Relaxed structures: Cd3ZnS3Te

In Cd3ZnS3Te, every Cd atom was replaced by Mg, Hg or Pb. Each began in the structure of Cd3ZnS3Te, and the atoms and the lattice relaxed within its symmetry.

Cd3ZnS3Te (Pm), relaxed in r2SCAN (our DFT code):
{"group": "Pm", "cell": {"a": 6.831, "b": 4.216, "c": 7.246, "beta": 90.63}, "sites": [["Cd", "1a", 0.9897, 0, 0.1602], ["Cd", "1b", 0.0331, 0.5, 0.6686], ["Cd", "1b", 0.4874, 0.5, 0.3133], ["S", "1a", 0.146, 0, 0.8402], ["S", "1a", 0.6142, 0, 0.1549], ["S", "1b", 0.1139, 0.5, 0.3248], ["Te", "1b", 0.6203, 0.5, 0.6817], ["Zn", "1a", 0.4874, 0, 0.8563]]}

Cd3ZnS3Te (Pm), relaxed in r2SCAN+rVV10 (our DFT code):
{"group": "Pm", "cell": {"a": 6.802, "b": 4.195, "c": 7.206, "beta": 90.67}, "sites": [["Cd", "1a", 0.989, 0, 0.1599], ["Cd", "1b", 0.0335, 0.5, 0.6683], ["Cd", "1b", 0.4871, 0.5, 0.3136], ["S", "1a", 0.1462, 0, 0.8401], ["S", "1a", 0.6142, 0, 0.1555], ["S", "1b", 0.1137, 0.5, 0.3244], ["Te", "1b", 0.6209, 0.5, 0.6819], ["Zn", "1a", 0.4876, 0, 0.8563]]}

Cd3ZnS3Te (Pm), relaxed in rMS-RPBEl (VASP):
{"group": "Pm", "cell": {"a": 6.893, "b": 4.245, "c": 7.318, "beta": 90.61}, "sites": [["Cd", "1a", 0.9915, 0, 0.1605], ["Cd", "1b", 0.0295, 0.5, 0.6672], ["Cd", "1b", 0.4909, 0.5, 0.3164], ["S", "1a", 0.1443, 0, 0.8391], ["S", "1a", 0.6153, 0, 0.1537], ["S", "1b", 0.1164, 0.5, 0.3253], ["Te", "1b", 0.6196, 0.5, 0.6823], ["Zn", "1a", 0.4847, 0, 0.8555]]}

Cd3ZnS3Te (Pm), relaxed in HISS (our DFT code):
{"group": "Pm", "cell": {"a": 6.81, "b": 4.198, "c": 7.226, "beta": 90.55}, "sites": [["Cd", "1a", 0.9902, 0, 0.161], ["Cd", "1b", 0.0326, 0.5, 0.6686], ["Cd", "1b", 0.4876, 0.5, 0.313], ["S", "1a", 0.1445, 0, 0.8402], ["S", "1a", 0.6149, 0, 0.1554], ["S", "1b", 0.1146, 0.5, 0.3253], ["Te", "1b", 0.6205, 0.5, 0.6803], ["Zn", "1a", 0.4872, 0, 0.8561]]}

Mg3ZnS3Te (Pm), relaxed in r2SCAN+rVV10 (our DFT code):
{"group": "Pm", "cell": {"a": 6.59, "b": 4.117, "c": 7.07, "beta": 90.54}, "sites": [["Mg", "1a", 0.9899, 0, 0.1646], ["Mg", "1b", 0.0491, 0.5, 0.6677], ["Mg", "1b", 0.4834, 0.5, 0.3051], ["S", "1a", 0.1318, 0, 0.8428], ["S", "1a", 0.6148, 0, 0.1646], ["S", "1b", 0.1126, 0.5, 0.3237], ["Te", "1b", 0.624, 0.5, 0.6747], ["Zn", "1a", 0.4864, 0, 0.857]]}

Mg3ZnS3Te (Pm), relaxed in HSE06 (our DFT code):
{"group": "Pm", "cell": {"a": 6.614, "b": 4.133, "c": 7.109, "beta": 90.43}, "sites": [["Mg", "1a", 0.9906, 0, 0.165], ["Mg", "1b", 0.0484, 0.5, 0.6676], ["Mg", "1b", 0.4837, 0.5, 0.3053], ["S", "1a", 0.1306, 0, 0.8427], ["S", "1a", 0.6153, 0, 0.1651], ["S", "1b", 0.1131, 0.5, 0.3241], ["Te", "1b", 0.6238, 0.5, 0.6733], ["Zn", "1a", 0.4865, 0, 0.857]]}

Mg3ZnS3Te (Pm), relaxed in HISS (our DFT code):
{"group": "Pm", "cell": {"a": 6.598, "b": 4.12, "c": 7.084, "beta": 90.48}, "sites": [["Mg", "1a", 0.9904, 0, 0.1648], ["Mg", "1b", 0.0481, 0.5, 0.6678], ["Mg", "1b", 0.4837, 0.5, 0.305], ["S", "1a", 0.1318, 0, 0.8428], ["S", "1a", 0.6149, 0, 0.1643], ["S", "1b", 0.1131, 0.5, 0.3242], ["Te", "1b", 0.6234, 0.5, 0.6742], ["Zn", "1a", 0.4866, 0, 0.8569]]}

Hg3ZnS3Te (Pm), relaxed in r2SCAN+rVV10 (our DFT code):
{"group": "Pm", "cell": {"a": 6.856, "b": 4.213, "c": 7.215, "beta": 90.73}, "sites": [["Hg", "1a", 0.9871, 0, 0.1556], ["Hg", "1b", 0.0272, 0.5, 0.6641], ["Hg", "1b", 0.4903, 0.5, 0.3219], ["S", "1a", 0.1499, 0, 0.8366], ["S", "1a", 0.6143, 0, 0.1551], ["S", "1b", 0.1156, 0.5, 0.3213], ["Te", "1b", 0.621, 0.5, 0.6869], ["Zn", "1a", 0.4867, 0, 0.8585]]}

Hg3ZnS3Te (Pm), relaxed in rMS-RPBEl (VASP):
{"group": "Pm", "cell": {"a": 6.95, "b": 4.263, "c": 7.33, "beta": 90.44}, "sites": [["Hg", "1a", 0.9937, 0, 0.1483], ["Hg", "1b", 0.0176, 0.5, 0.6578], ["Hg", "1b", 0.4911, 0.5, 0.3287], ["S", "1a", 0.1501, 0, 0.8306], ["S", "1a", 0.6182, 0, 0.159], ["S", "1b", 0.117, 0.5, 0.3187], ["Te", "1b", 0.6185, 0.5, 0.6887], ["Zn", "1a", 0.4859, 0, 0.8681]]}

Hg3ZnS3Te (Pm), relaxed in HSE06 (our DFT code):
{"group": "Pm", "cell": {"a": 6.886, "b": 4.239, "c": 7.277, "beta": 90.56}, "sites": [["Hg", "1a", 0.9904, 0, 0.1589], ["Hg", "1b", 0.0257, 0.5, 0.6663], ["Hg", "1b", 0.4911, 0.5, 0.3189], ["S", "1a", 0.1465, 0, 0.8376], ["S", "1a", 0.6158, 0, 0.1543], ["S", "1b", 0.1163, 0.5, 0.3239], ["Te", "1b", 0.6198, 0.5, 0.6828], ["Zn", "1a", 0.4864, 0, 0.8572]]}

Hg3ZnS3Te (Pm), relaxed in HISS (our DFT code):
{"group": "Pm", "cell": {"a": 6.845, "b": 4.206, "c": 7.227, "beta": 90.54}, "sites": [["Hg", "1a", 0.9898, 0, 0.1593], ["Hg", "1b", 0.0258, 0.5, 0.6667], ["Hg", "1b", 0.4907, 0.5, 0.3185], ["S", "1a", 0.1467, 0, 0.838], ["S", "1a", 0.6159, 0, 0.1541], ["S", "1b", 0.1165, 0.5, 0.3241], ["Te", "1b", 0.6203, 0.5, 0.6822], ["Zn", "1a", 0.4863, 0, 0.857]]}

Pb3ZnS3Te (Pm), unstable to distortion according to a learned potential, relaxed in PBEsol (our DFT code):
{"group": "Pm", "cell": {"a": 6.257, "b": 4.526, "c": 8.805, "beta": 93.13}, "sites": [["Pb", "1a", 0.0266, 0, 0.1403], ["Pb", "1b", 0.0827, 0.5, 0.6554], ["Pb", "1b", 0.5358, 0.5, 0.3224], ["S", "1a", 0.107, 0, 0.8328], ["S", "1a", 0.5647, 0, 0.1326], ["S", "1b", 0.1028, 0.5, 0.3212], ["Te", "1b", 0.5948, 0.5, 0.7288], ["Zn", "1a", 0.4776, 0, 0.8666]]}

Pb3ZnS3Te (Pm), unstable to distortion according to a learned potential, relaxed in rMS-RPBEl (VASP):
{"group": "Pm", "cell": {"a": 6.477, "b": 4.557, "c": 9.012, "beta": 92.4}, "sites": [["Pb", "1a", 0.0192, 0, 0.1436], ["Pb", "1b", 0.0805, 0.5, 0.6628], ["Pb", "1b", 0.5253, 0.5, 0.3167], ["S", "1a", 0.1168, 0, 0.8393], ["S", "1a", 0.5685, 0, 0.1284], ["S", "1b", 0.1083, 0.5, 0.3226], ["Te", "1b", 0.5939, 0.5, 0.7238], ["Zn", "1a", 0.4795, 0, 0.8629]]}

Pb3ZnS3Te (Pm), unstable to distortion according to a learned potential, relaxed in HSE06 (our DFT code):
{"group": "Pm", "cell": {"a": 6.408, "b": 4.529, "c": 8.972, "beta": 92.48}, "sites": [["Pb", "1a", 0.0211, 0, 0.1414], ["Pb", "1b", 0.0787, 0.5, 0.6617], ["Pb", "1b", 0.5267, 0.5, 0.3175], ["S", "1a", 0.1154, 0, 0.8376], ["S", "1a", 0.5656, 0, 0.1306], ["S", "1b", 0.1087, 0.5, 0.3202], ["Te", "1b", 0.5942, 0.5, 0.7248], ["Zn", "1a", 0.4815, 0, 0.8663]]}

Pb3ZnS3Te (Pm), unstable to distortion according to a learned potential, relaxed in HISS (our DFT code):
{"group": "Pm", "cell": {"a": 6.38, "b": 4.446, "c": 9.059, "beta": 93.21}, "sites": [["Pb", "1a", 0.02, 0, 0.1378], ["Pb", "1b", 0.0744, 0.5, 0.6614], ["Pb", "1b", 0.5277, 0.5, 0.3174], ["S", "1a", 0.1172, 0, 0.8371], ["S", "1a", 0.562, 0, 0.131], ["S", "1b", 0.1119, 0.5, 0.3168], ["Te", "1b", 0.5959, 0.5, 0.7295], ["Zn", "1a", 0.4828, 0, 0.8689]]}

Pb3ZnS3Te (Pm), unstable to distortion according to a learned potential, relaxed in LDA (CP2K):
{"group": "Pm", "cell": {"a": 6.164, "b": 4.419, "c": 8.759, "beta": 93.09}, "sites": [["Pb", "1a", 0.0272, 0, 0.1404], ["Pb", "1b", 0.0781, 0.5, 0.6548], ["Pb", "1b", 0.5357, 0.5, 0.3229], ["S", "1a", 0.1052, 0, 0.8341], ["S", "1a", 0.5681, 0, 0.132], ["S", "1b", 0.104, 0.5, 0.3221], ["Te", "1b", 0.5946, 0.5, 0.7261], ["Zn", "1a", 0.4791, 0, 0.8675]]}

Hg3ZnS3Te (Pm), held on the lattice of Cd3ZnS3Te, relaxed in r2SCAN (our DFT code):
{"group": "Pm", "cell": {"a": 6.831, "b": 4.216, "c": 7.246, "beta": 90.63}, "sites": [["Hg", "1a", 0.9888, 0, 0.1563], ["Hg", "1b", 0.0272, 0.5, 0.6645], ["Hg", "1b", 0.4916, 0.5, 0.3215], ["S", "1a", 0.149, 0, 0.8369], ["S", "1a", 0.6139, 0, 0.154], ["S", "1b", 0.1151, 0.5, 0.3223], ["Te", "1b", 0.6196, 0.5, 0.6861], ["Zn", "1a", 0.4869, 0, 0.8584]]}

Hg3ZnS3Te (Pm), held on the lattice of Cd3ZnS3Te, relaxed in PBEsol (our DFT code):
{"group": "Pm", "cell": {"a": 6.773, "b": 4.176, "c": 7.181, "beta": 90.54}, "sites": [["Hg", "1a", 0.9899, 0, 0.1578], ["Hg", "1b", 0.0278, 0.5, 0.6661], ["Hg", "1b", 0.4904, 0.5, 0.3186], ["S", "1a", 0.1478, 0, 0.8374], ["S", "1a", 0.615, 0, 0.1542], ["S", "1b", 0.1149, 0.5, 0.3234], ["Te", "1b", 0.6193, 0.5, 0.6842], ["Zn", "1a", 0.4868, 0, 0.8583]]}

Hg3ZnS3Te (Pm), held on the lattice of Cd3ZnS3Te, relaxed in r2SCAN+rVV10 (our DFT code):
{"group": "Pm", "cell": {"a": 6.802, "b": 4.195, "c": 7.206, "beta": 90.67}, "sites": [["Hg", "1a", 0.9873, 0, 0.1548], ["Hg", "1b", 0.0283, 0.5, 0.6629], ["Hg", "1b", 0.4913, 0.5, 0.3231], ["S", "1a", 0.1491, 0, 0.8362], ["S", "1a", 0.6134, 0, 0.1555], ["S", "1b", 0.115, 0.5, 0.3208], ["Te", "1b", 0.6208, 0.5, 0.6875], ["Zn", "1a", 0.4869, 0, 0.8591]]}

Hg3ZnS3Te (Pm), held on the lattice of Cd3ZnS3Te, relaxed in rMS-RPBEl (VASP):
{"group": "Pm", "cell": {"a": 6.9, "b": 4.246, "c": 7.314, "beta": 90.54}, "sites": [["Hg", "1a", 0.9935, 0, 0.1483], ["Hg", "1b", 0.019, 0.5, 0.6565], ["Hg", "1b", 0.493, 0.5, 0.3296], ["S", "1a", 0.1485, 0, 0.8303], ["S", "1a", 0.6175, 0, 0.1592], ["S", "1b", 0.1172, 0.5, 0.3183], ["Te", "1b", 0.6184, 0.5, 0.6898], ["Zn", "1a", 0.4849, 0, 0.8678]]}

Hg3ZnS3Te (Pm), held on the lattice of Cd3ZnS3Te, relaxed in HSE06 (our DFT code):
{"group": "Pm", "cell": {"a": 6.845, "b": 4.223, "c": 7.269, "beta": 90.54}, "sites": [["Hg", "1a", 0.9907, 0, 0.1588], ["Hg", "1b", 0.0263, 0.5, 0.6662], ["Hg", "1b", 0.4914, 0.5, 0.3189], ["S", "1a", 0.1461, 0, 0.8378], ["S", "1a", 0.6155, 0, 0.1542], ["S", "1b", 0.1157, 0.5, 0.3242], ["Te", "1b", 0.6195, 0.5, 0.6825], ["Zn", "1a", 0.4867, 0, 0.8573]]}

Hg3ZnS3Te (Pm), held on the lattice of Cd3ZnS3Te, relaxed in HISS (our DFT code):
{"group": "Pm", "cell": {"a": 6.81, "b": 4.197, "c": 7.226, "beta": 90.55}, "sites": [["Hg", "1a", 0.9905, 0, 0.159], ["Hg", "1b", 0.0262, 0.5, 0.6666], ["Hg", "1b", 0.4911, 0.5, 0.3185], ["S", "1a", 0.1464, 0, 0.838], ["S", "1a", 0.6156, 0, 0.1542], ["S", "1b", 0.1158, 0.5, 0.3244], ["Te", "1b", 0.6197, 0.5, 0.6821], ["Zn", "1a", 0.4868, 0, 0.8573]]}
